Relaxed structures: Sn7SiGe8

One point defect at a time was put into Sn7SiGe8: Ge vacancy (site 2 of 8); F interstitial. The perfect cell has 32 atoms. Its lattice was held, and the atoms relaxed.

Sn7SiGe8 (P1), relaxed in r2SCAN:
32
Lattice="-1.8938 4.2815 7.1536 1.8938 4.2815 -7.1536 -12.615 -2.1408 -7.1337" pbc="T T T"
Si -6.177 4.282 -9.254
Sn -9.782 2.14 -8.886
Ge -3.847 4.281 -8.577
Ge -7.17 2.141 -8.368
Ge -11.314 2.141 -6.78
Ge -11.314 6.423 -6.78
Ge -3.527 4.282 -6.09
Sn -7.03 2.141 -5.669
Sn -10.694 0 -5.393
Sn -10.694 4.282 -5.393
Sn -0.921 4.282 -5.424
Ge -4.463 2.141 -5.092
Ge -8.164 0 -4.557
Ge -8.164 4.281 -4.557
Ge -0.461 2.141 -3.96
Sn -12.453 -0.001 -3.272
Sn -12.453 4.281 -3.272
Sn -4.505 2.141 -2.404
Sn -4.505 6.422 -2.404
Si -8.071 4.282 -2.101
Sn -11.675 2.14 -1.732
Sn -1.753 2.141 -1.675
Sn -1.753 6.423 -1.675
Ge -5.741 4.281 -1.423
Ge -9.064 2.141 -1.214
Ge -1.084 0 -0.284
Ge -1.084 4.282 -0.284
Ge -5.42 4.282 1.064
Sn -8.924 2.141 1.484
Sn -2.815 4.282 1.73
Ge -6.357 2.141 2.062
Ge -2.355 2.141 3.193

Sn7SiGe8 (P1), relaxed in PBEsol:
32
Lattice="-1.8876 4.2745 7.1278 1.8876 4.2745 -7.1278 -12.5745 -2.1372 -7.1082" pbc="T T T"
Si -6.166 4.275 -9.224
Sn -9.74 2.136 -8.862
Ge -3.842 4.274 -8.547
Ge -7.135 2.137 -8.341
Ge -11.269 2.137 -6.755
Ge -11.269 6.412 -6.755
Ge -3.52 4.275 -6.067
Sn -7.002 2.137 -5.649
Sn -10.655 0 -5.37
Sn -10.655 4.274 -5.37
Sn -0.921 4.275 -5.412
Ge -4.436 2.137 -5.067
Ge -8.129 0 -4.542
Ge -8.129 4.274 -4.542
Ge -0.48 2.138 -3.949
Sn -12.426 -0.001 -3.262
Sn -12.426 4.273 -3.262
Sn -4.497 2.137 -2.389
Sn -4.497 6.412 -2.389
Si -8.053 4.275 -2.096
Sn -11.627 2.136 -1.734
Sn -1.756 2.138 -1.66
Sn -1.756 6.413 -1.66
Ge -5.729 4.274 -1.419
Ge -9.022 2.137 -1.213
Ge -1.074 0.001 -0.282
Ge -1.074 4.275 -0.282
Ge -5.407 4.275 1.06
Sn -8.889 2.137 1.479
Sn -2.808 4.275 1.716
Ge -6.324 2.137 2.06
Ge -2.367 2.138 3.179

A neutral Ge vacancy (site 2 of 8) in Sn7SiGe8 (P1), 32-atom cell, relaxed in r2SCAN:
31
Lattice="-1.8938 4.2815 7.1536 1.8938 4.2815 -7.1536 -12.615 -2.1408 -7.1337" pbc="T T T"
Sn -10.463 4.282 -10.16
Sn -9.858 1.727 -9.023
Ge -3.77 4.303 -8.555
Ge -7.191 2.108 -8.405
Ge -11.259 2.133 -6.766
Ge -11.267 6.435 -6.752
Ge -3.402 4.259 -6.045
Sn -7.092 2.152 -5.687
Sn -7.049 6.41 -5.683
Sn -10.761 0.003 -5.291
Sn -0.737 4.223 -5.32
Sn -10.919 4.283 -5.223
Ge -4.487 2.148 -5.129
Ge -8.174 -0.006 -4.56
Ge -8.239 4.289 -4.514
Sn -4.335 2.131 -2.45
Sn -4.419 6.439 -2.396
Si -8.045 0.014 -2.098
Si -7.963 4.274 -2.065
Sn -11.782 2.549 -1.853
Sn -1.477 2.139 -1.815
Sn -1.659 6.429 -1.655
Ge -5.596 4.268 -1.404
Ge -9.105 2.184 -1.251
Ge -1.029 0.047 -0.27
Ge -1.029 4.239 -0.277
Ge -5.308 4.3 1.11
Sn -2.642 4.327 1.824
Ge -6.325 2.132 2.06
Ge -2.211 2.136 3.235
Sn -1.152 6.4 3.366

A neutral Ge vacancy (site 2 of 8) in Sn7SiGe8 (P1), 32-atom cell, relaxed in PBEsol:
31
Lattice="-1.8876 4.2745 7.1278 1.8876 4.2745 -7.1278 -12.5745 -2.1372 -7.1082" pbc="T T T"
Sn -10.425 4.277 -10.091
Sn -9.813 1.663 -9.025
Ge -3.767 4.293 -8.527
Ge -7.162 2.104 -8.384
Ge -11.194 2.161 -6.75
Ge -11.204 6.395 -6.728
Ge -3.401 4.255 -6.025
Sn -7.074 2.146 -5.673
Sn -7.025 6.399 -5.67
Sn -10.738 0.005 -5.283
Sn -0.749 4.202 -5.305
Ge -4.47 2.146 -5.111
Sn -10.887 4.274 -5.123
Ge -8.154 -0.01 -4.552
Ge -8.194 4.282 -4.495
Sn -4.336 2.125 -2.439
Sn -4.408 6.431 -2.387
Si -8.027 0.01 -2.097
Si -7.933 4.266 -2.055
Sn -11.727 2.607 -1.879
Sn -1.495 2.137 -1.799
Sn -1.654 6.419 -1.649
Ge -5.572 4.263 -1.396
Ge -9.069 2.174 -1.256
Ge -1.01 0.045 -0.265
Ge -1.013 4.236 -0.268
Ge -5.302 4.292 1.109
Sn -2.648 4.334 1.819
Ge -6.298 2.129 2.054
Ge -2.197 2.131 3.214
Sn -1.195 6.394 3.351

A neutral F interstitial in Sn7SiGe8 (P1), 32-atom cell, relaxed in r2SCAN:
33
Lattice="-1.8938 4.2815 7.1536 1.8938 4.2815 -7.1536 -12.615 -2.1408 -7.1337" pbc="T T T"
Sn -9.788 2.137 -8.883
Ge -7.174 2.139 -8.393
Ge 0.688 4.281 -7.202
Ge -11.352 2.147 -6.781
Ge -11.4 6.419 -6.783
Ge -3.576 4.283 -6.184
Sn -7.024 2.124 -5.694
Sn -10.687 -0.007 -5.421
Sn -10.657 4.291 -5.414
Ge -4.466 2.141 -5.141
Sn -1.164 4.279 -5.089
Ge -8.18 0.002 -4.574
Ge -8.136 4.279 -4.577
Ge -0.435 2.059 -3.897
F -2.644 4.278 -3.378
Sn -12.437 0.019 -3.283
Sn -12.431 4.262 -3.293
Sn -4.451 2.16 -2.46
Sn -4.454 6.407 -2.455
Si -8.058 -0.001 -2.121
Si -8.044 4.281 -2.115
Sn -11.663 2.144 -1.695
Sn -1.753 2.072 -1.617
Sn -1.76 6.493 -1.613
Ge -5.726 0.003 -1.514
Ge -5.708 4.283 -1.467
Ge -9.054 2.142 -1.227
Ge -1.099 4.283 -0.326
Ge -5.411 4.282 1.022
Sn -8.913 2.156 1.471
Sn -2.804 4.278 1.706
Ge -6.356 2.143 2.018
Ge -2.333 2.216 3.262

A neutral F interstitial in Sn7SiGe8 (P1), 32-atom cell, relaxed in PBEsol:
33
Lattice="-1.8876 4.2745 7.1278 1.8876 4.2745 -7.1278 -12.5745 -2.1372 -7.1082" pbc="T T T"
Sn -9.749 2.133 -8.849
Ge -7.138 2.136 -8.368
Ge 0.674 4.272 -7.139
Ge -11.364 6.409 -6.763
Ge -11.312 2.145 -6.748
Ge -3.578 4.275 -6.175
Sn -6.991 2.118 -5.678
Sn -10.639 -0.012 -5.401
Sn -10.606 4.289 -5.395
Ge -4.432 2.138 -5.122
Sn -1.18 4.277 -5.058
Ge -8.139 0.001 -4.559
Ge -8.09 4.27 -4.564
Ge -0.45 2.052 -3.879
Sn -12.404 0.018 -3.277
Sn -12.397 4.258 -3.289
F -2.68 4.266 -3.344
Sn -4.438 2.166 -2.454
Sn -4.442 6.386 -2.45
Si -8.036 -0.001 -2.116
Si -8.028 4.274 -2.113
Sn -11.616 2.141 -1.692
Sn -1.753 2.056 -1.595
Sn -1.761 6.494 -1.593
Ge -5.7 0.002 -1.526
Ge -5.697 4.274 -1.464
Ge -9.01 2.137 -1.226
Ge -1.09 4.276 -0.336
Ge -5.403 4.274 1.014
Sn -8.874 2.154 1.463
Sn -2.802 4.275 1.683
Ge -6.314 2.137 2.011
Ge -2.343 2.225 3.254
